Orthorhombic Sr3Zr2TiO9 from first principles

This crystal was modelled from Pb3Zr2TiO9 (Amm2; itself made from PbZrO3 by substitution) by replacing Pb by Sr.

The geometry is from PBEsol (420 eV cutoff) under symmetry constraints. Single-point runs followed with the hybrid PBE0. Values from the machine-learned potential SevenNet-0 follow a separate relaxation.

Computing times, on virtual CPUs of a shared Intel Xeon (Granite Rapids) server
Method | k-points | One run
PBEsol | 6×5×5 | 36 s on 1 CPU
r2SCAN+rVV10 | 6×5×5 | 5.2 min on 2 CPUs
PBE0 | 3×3×3 | 4.6 min on 1 CPU
SevenNet-0 | n/a | under 1 s on 1 CPU
One run is the wall time to compute the 15-atom cell from scratch, at fixed geometry with those k-points, plus any analysis of its bands, orbitals and charges, which differs between methods.

A machine-learned potential finds that this structure, once disturbed, distorts and gains at least 14 meV per atom. The PBE0 k-mesh misses a band edge, which was reached by a step of 0.12 eV along the PBEsol bands.

The crystal is orthorhombic (Cmmm). Its primitive cell in POSCAR format:
Sr3Zr2TiO9
1.0
4.0468 0 0
0 2.8634 8.6405
0 -2.8634 8.6405
O Ti Zr Sr
9 1 2 3
Direct
0.5 0.8235 0.3509
0.5 0.3509 0.8235
0 0.1588 0.1588
0.5 0.5071 0.0071
0.5 0.0071 0.5071
0 0.8555 0.8555
0.5 0.1908 0.6634
0.5 0.6634 0.1908
0 0.5071 0.5071
0.5 0.5071 0.5071
0.5 0.1728 0.1728
0.5 0.8415 0.8415
0 0.3563 0.3563
0 0.0071 0.0071
0 0.658 0.658

At 0 K, PBEsol finds it unstable, with imaginary vibration at the zone centre (down to 179i cm⁻¹).

Property | Method and value
Band gap (eV) | PBEsol gives 2.55, PBE0 gives 4.88
Formation energy (eV/atom) | PBEsol gives −3.296, SevenNet-0 gives −3.205
Volume per atom (Å³) | PBEsol gives 13.35, SevenNet-0 gives 14.01
Bulk modulus (GPa) | PBEsol gives 164
Harmonic-mean electron mass (m_e) | PBEsol gives 0.637
Harmonic-mean hole mass (m_e) | PBEsol gives 1.40

In PBEsol the gap is indirect; the valence edge is mainly O p; the conduction edge is mainly Ti d and Zr d.